Relaxed structures: ZrTiSe2Te2

One point defect at a time was put into a sheet of ZrTiSe2Te2: Se vacancy; Te-on-Se antisite; Ti-on-Te antisite. The perfect cell has 36 atoms. Its lattice was held, and the atoms relaxed.

A sheet of ZrTiSe2Te2, relaxed in r2SCAN:
36
Lattice="11.33 6.6003 0 -11.33 6.6003 0 0 0 16.6239" pbc="T T F"
Te -9.442 7.624 6.526
Te -5.665 7.624 6.526
Te -1.888 7.624 6.526
Te 1.888 7.624 6.526
Te 5.665 7.624 6.526
Te 9.442 7.624 6.526
Se -7.553 4.487 6.821
Se -3.777 4.487 6.821
Se 0 4.487 6.821
Se 3.777 4.487 6.821
Se 7.553 4.487 6.821
Se 0 11.087 6.821
Ti 0 0 8.312
Zr -5.665 3.3 8.312
Zr -1.888 3.3 8.312
Zr 1.888 3.3 8.312
Zr 5.665 3.3 8.312
Ti -7.553 6.6 8.312
Ti -3.777 6.6 8.312
Ti 0 6.6 8.312
Ti 3.777 6.6 8.312
Ti 7.553 6.6 8.312
Zr -1.888 9.9 8.312
Zr 1.888 9.9 8.312
Se 0 2.113 9.803
Se -7.553 8.714 9.803
Se -3.777 8.714 9.803
Se 0 8.714 9.803
Se 3.777 8.714 9.803
Se 7.553 8.714 9.803
Te -9.442 5.576 10.098
Te -5.665 5.576 10.098
Te -1.888 5.576 10.098
Te 1.888 5.576 10.098
Te 5.665 5.576 10.098
Te 9.442 5.576 10.098

A sheet of ZrTiSe2Te2, relaxed in PBEsol:
36
Lattice="10.923 6.444 0 -10.923 6.444 0 0 0 16.6239" pbc="T T F"
Te -9.102 7.45 6.489
Te -5.461 7.45 6.489
Te -1.82 7.45 6.489
Te 1.82 7.45 6.489
Te 5.461 7.45 6.489
Te 9.102 7.45 6.489
Se -7.282 4.393 6.776
Se -3.641 4.393 6.776
Se 0 4.393 6.776
Se 3.641 4.393 6.776
Se 7.282 4.393 6.776
Se 0 10.837 6.776
Ti 0 0 8.312
Zr -5.461 3.222 8.312
Zr -1.82 3.222 8.312
Zr 1.82 3.222 8.312
Zr 5.461 3.222 8.312
Ti -7.282 6.444 8.312
Ti -3.641 6.444 8.312
Ti 0 6.444 8.312
Ti 3.641 6.444 8.312
Ti 7.282 6.444 8.312
Zr -1.82 9.666 8.312
Zr 1.82 9.666 8.312
Se 0 2.051 9.848
Se -7.282 8.495 9.848
Se -3.641 8.495 9.848
Se 0 8.495 9.848
Se 3.641 8.495 9.848
Se 7.282 8.495 9.848
Te -9.102 5.438 10.135
Te -5.461 5.438 10.135
Te -1.82 5.438 10.135
Te 1.82 5.438 10.135
Te 5.461 5.438 10.135
Te 9.102 5.438 10.135

A neutral Se vacancy in a sheet of ZrTiSe2Te2, 36-atom cell, relaxed in r2SCAN:
35
Lattice="11.33 6.6003 0 -11.33 6.6003 0 0 0 16.6239" pbc="T T F"
Te -1.902 7.599 6.555
Te 1.902 7.599 6.555
Te -9.512 7.654 6.586
Te -5.686 7.66 6.557
Te 5.686 7.66 6.557
Te 9.512 7.654 6.586
Se -3.955 4.562 6.714
Se 3.955 4.562 6.714
Se 0 10.865 6.702
Se 0 4.412 6.869
Se -7.586 4.474 6.855
Se 7.586 4.474 6.855
Zr -2.163 3.504 8.101
Zr 2.163 3.504 8.101
Ti 0 12.814 8.079
Ti -7.614 6.633 8.321
Ti 0 6.554 8.343
Ti 7.614 6.633 8.321
Ti -3.893 6.669 8.36
Ti 3.893 6.669 8.36
Zr -1.905 9.777 8.364
Zr 1.905 9.777 8.364
Zr -5.571 9.941 8.383
Zr 5.571 9.941 8.383
Se -3.708 2.19 9.772
Se 3.708 2.19 9.772
Se -3.779 8.713 9.915
Se 0 8.654 9.862
Se 3.779 8.713 9.915
Te -1.911 5.493 10.083
Te 1.911 5.493 10.083
Te -9.545 5.612 10.05
Te -5.737 5.617 10.148
Te 5.737 5.617 10.148
Te 9.545 5.612 10.05

A neutral Se vacancy in a sheet of ZrTiSe2Te2, 36-atom cell, relaxed in PBEsol:
35
Lattice="10.923 6.444 0 -10.923 6.444 0 0 0 16.6239" pbc="T T F"
Te -1.843 7.424 6.508
Te 1.843 7.424 6.508
Te -9.164 7.472 6.524
Te -5.486 7.494 6.535
Te 5.486 7.494 6.535
Te 9.164 7.472 6.524
Se -3.802 4.463 6.696
Se 3.802 4.463 6.696
Se 0 10.619 6.666
Se 0 4.336 6.787
Se -7.304 4.382 6.813
Se 7.304 4.382 6.813
Zr -2.061 3.397 8.118
Zr 2.061 3.397 8.118
Ti 0 12.53 8.082
Ti 0 6.39 8.323
Ti -7.338 6.48 8.322
Ti 7.338 6.48 8.322
Ti -3.731 6.506 8.363
Ti 3.731 6.506 8.363
Zr -1.83 9.543 8.357
Zr 1.83 9.543 8.357
Zr -5.368 9.715 8.401
Zr 5.368 9.715 8.401
Se -3.564 2.126 9.826
Se 3.564 2.126 9.826
Se 0 8.43 9.897
Se -3.637 8.492 9.961
Se 3.637 8.492 9.961
Te -1.836 5.358 10.116
Te 1.836 5.358 10.116
Te -9.21 5.462 10.085
Te 9.21 5.462 10.085
Te -5.539 5.496 10.189
Te 5.539 5.496 10.189

A neutral Te-on-Se antisite in a sheet of ZrTiSe2Te2, 36-atom cell, relaxed in r2SCAN:
36
Lattice="11.33 6.6003 0 -11.33 6.6003 0 0 0 16.6239" pbc="T T F"
Te -9.452 7.627 6.549
Te -5.675 7.626 6.514
Te -1.882 7.619 6.51
Te 1.882 7.619 6.51
Te 5.675 7.626 6.514
Te 9.452 7.627 6.549
Se -7.555 4.477 6.801
Se -3.794 4.505 6.811
Se 0 4.461 6.824
Se 3.794 4.505 6.811
Se 7.555 4.477 6.801
Se 0 11.081 6.811
Zr -1.909 3.323 8.29
Zr 1.909 3.323 8.29
Ti -7.544 6.627 8.309
Ti -3.774 6.575 8.299
Ti 0 6.632 8.301
Ti 3.774 6.575 8.299
Ti 7.544 6.627 8.309
Zr -5.639 9.898 8.301
Zr -1.907 9.893 8.296
Zr 1.907 9.893 8.296
Zr 5.639 9.898 8.301
Ti 0 13.127 8.308
Se -7.538 8.701 9.79
Se -3.774 8.726 9.803
Se 0 8.706 9.788
Se 3.774 8.726 9.803
Se 7.538 8.701 9.79
Te 0 2.148 10.117
Te -9.432 5.557 10.092
Te -5.654 5.575 10.087
Te -1.898 5.596 10.087
Te 1.898 5.596 10.087
Te 5.654 5.575 10.087
Te 9.432 5.557 10.092

A neutral Te-on-Se antisite in a sheet of ZrTiSe2Te2, 36-atom cell, relaxed in PBEsol:
36
Lattice="10.923 6.444 0 -10.923 6.444 0 0 0 16.6239" pbc="T T F"
Te -5.473 7.45 6.48
Te -1.811 7.447 6.476
Te 1.811 7.447 6.476
Te 5.473 7.45 6.48
Te -9.105 7.452 6.503
Te 9.105 7.452 6.503
Se -7.282 4.371 6.754
Se -3.656 4.417 6.769
Se 0 4.364 6.771
Se 3.656 4.417 6.769
Se 7.282 4.371 6.754
Se 0 10.835 6.767
Zr -1.832 3.245 8.286
Zr 1.832 3.245 8.286
Ti -3.637 6.407 8.304
Ti 3.637 6.407 8.304
Ti -7.273 6.477 8.308
Ti 0 6.49 8.304
Ti 7.273 6.477 8.308
Zr -5.434 9.659 8.304
Zr -1.846 9.659 8.298
Zr 1.846 9.659 8.298
Zr 5.434 9.659 8.304
Ti 0 12.809 8.295
Se -7.273 8.474 9.832
Se 0 8.482 9.833
Se 7.273 8.474 9.832
Se -3.638 8.519 9.859
Se 3.638 8.519 9.859
Te -9.102 5.428 10.127
Te -5.447 5.437 10.127
Te 5.447 5.437 10.127
Te 9.102 5.428 10.127
Te -1.831 5.454 10.127
Te 1.831 5.454 10.127
Te 0 2.099 10.152

A neutral Ti-on-Te antisite in a sheet of ZrTiSe2Te2, 36-atom cell, relaxed in r2SCAN:
36
Lattice="11.33 6.6003 0 -11.33 6.6003 0 0 0 16.6239" pbc="T T F"
Te -9.442 7.406 6.431
Te -2.105 7.744 6.412
Te 5.881 7.744 6.412
Te -5.705 7.579 6.554
Te 9.481 7.579 6.554
Te 1.888 7.481 6.843
Se -7.548 4.448 6.873
Se 0.025 4.444 6.855
Se 3.752 4.444 6.855
Se -3.749 4.476 6.859
Se 7.525 4.476 6.859
Se -0.006 11.049 6.873
Zr 1.888 2.951 8.072
Ti -0.423 6.594 8.06
Ti 4.199 6.594 8.06
Zr -5.596 3.279 8.342
Zr -1.957 9.879 8.342
Zr -1.877 3.262 8.362
Ti -7.533 6.498 8.382
Ti -3.934 6.584 8.358
Ti 7.711 6.584 8.358
Zr -5.676 9.863 8.362
Zr 1.888 9.984 8.398
Ti -0.021 13.098 8.382
Ti 1.888 7.154 9.568
Se 0.094 2.092 9.788
Se -0.077 8.6 9.811
Se 3.854 8.6 9.811
Se -7.648 8.692 9.788
Se -3.825 8.695 9.864
Se 7.601 8.695 9.864
Te -1.801 5.54 10.127
Te 5.578 5.54 10.127
Te -9.442 5.514 10.24
Te -5.664 5.524 10.192
Te 9.441 5.524 10.192

A neutral Ti-on-Te antisite in a sheet of ZrTiSe2Te2, 36-atom cell, relaxed in PBEsol:
36
Lattice="10.923 6.444 0 -10.923 6.444 0 0 0 16.6239" pbc="T T F"
Te -9.102 7.237 6.436
Te -2.07 7.581 6.37
Te 5.711 7.581 6.37
Te -5.51 7.384 6.522
Te 9.151 7.384 6.522
Se -7.275 4.347 6.84
Se 0.014 4.345 6.78
Se 3.627 4.345 6.78
Se -3.616 4.379 6.798
Se 7.257 4.379 6.798
Se -0.007 10.791 6.84
Te 1.82 7.319 6.856
Ti -0.453 6.432 8.031
Ti 4.094 6.432 8.031
Zr 1.82 2.915 8.104
Zr -1.806 3.174 8.342
Zr -5.476 9.618 8.342
Zr -5.372 3.218 8.359
Ti -7.261 6.363 8.403
Ti -3.78 6.429 8.371
Ti 7.421 6.429 8.371
Zr -1.91 9.662 8.359
Zr 1.82 9.81 8.412
Ti -0.021 12.807 8.403
Ti 1.82 6.892 9.546
Se 0.086 2.038 9.847
Se -0.082 8.356 9.824
Se 3.723 8.356 9.824
Se -7.368 8.482 9.847
Se -3.698 8.485 9.917
Se 7.339 8.485 9.917
Te -1.734 5.4 10.144
Te 5.375 5.4 10.144
Te -5.45 5.39 10.24
Te 9.091 5.39 10.24
Te -9.102 5.391 10.302
